Relaxed structures: WSeTe

Sheets with different numbers of (0001) layers were taken from layered WSeTe, stacked as in the bulk. Indices refer to the conventional cell of the ordered crystal (P-3m1). Each sheet stands free in vacuum, and its atoms and in-plane lattice relaxed.

WSeTe (P-3m1), relaxed in PBE+D3(BJ) (GPAW):
{"group": "P-3m1", "cell": {"a": 3.382, "c": 13.25}, "sites": [["Se", "2d", "1/3", "2/3", 0.613], ["Te", "2d", "1/3", "2/3", 0.8782], ["W", "2d", "1/3", "2/3", 0.2637]]}

A sheet of WSeTe (P-3m1), 1 layer, relaxed in PBE+D3(BJ) (GPAW):
3
Lattice="3.3899 0 0 -1.695 2.9358 0 0 0 16.5174" pbc="T T F"
Te 1.695 0.979 6.503
W 0 1.957 8.382
Se 1.695 0.979 10.016

A sheet of WSeTe (P-3m1), 2 layers, relaxed in PBE+D3(BJ) (GPAW):
6
Lattice="3.3872 0 0 -1.6936 2.9334 0 0 0 23.0336" pbc="T T F"
Te 1.694 0.978 6.5
W 0 1.956 8.378
Se 1.694 0.978 10.011
Se 0 1.956 13.022
W 1.694 0.978 14.656
Te 0 1.956 16.534

A sheet of WSeTe (P-3m1), 3 layers, relaxed in PBE+D3(BJ) (GPAW):
9
Lattice="3.3844 0 0 -1.6922 2.931 0 0 0 29.7906" pbc="T T F"
Te 1.692 0.977 6.498
W 0 1.954 8.377
Se 1.692 0.977 10.012
Se 0 1.954 13.022
W 1.692 0.977 14.656
Te 0 1.954 16.535
Te 1.692 0.977 19.775
W 0 1.954 21.655
Se 1.692 0.977 23.291

A sheet of WSeTe (P-3m1), 4 layers, relaxed in PBE+D3(BJ) (GPAW):
12
Lattice="3.3843 0 0 -1.6921 2.9309 0 0 0 36.3069" pbc="T T F"
Te 1.692 0.977 6.501
W 0 1.954 8.38
Se 1.692 0.977 10.015
Se 0 1.954 13.022
W 1.692 0.977 14.656
Te 0 1.954 16.535
Te 1.692 0.977 19.772
W 0 1.954 21.651
Se 1.692 0.977 23.285
Se 0 1.954 26.292
W 1.692 0.977 27.927
Te 0 1.954 29.806
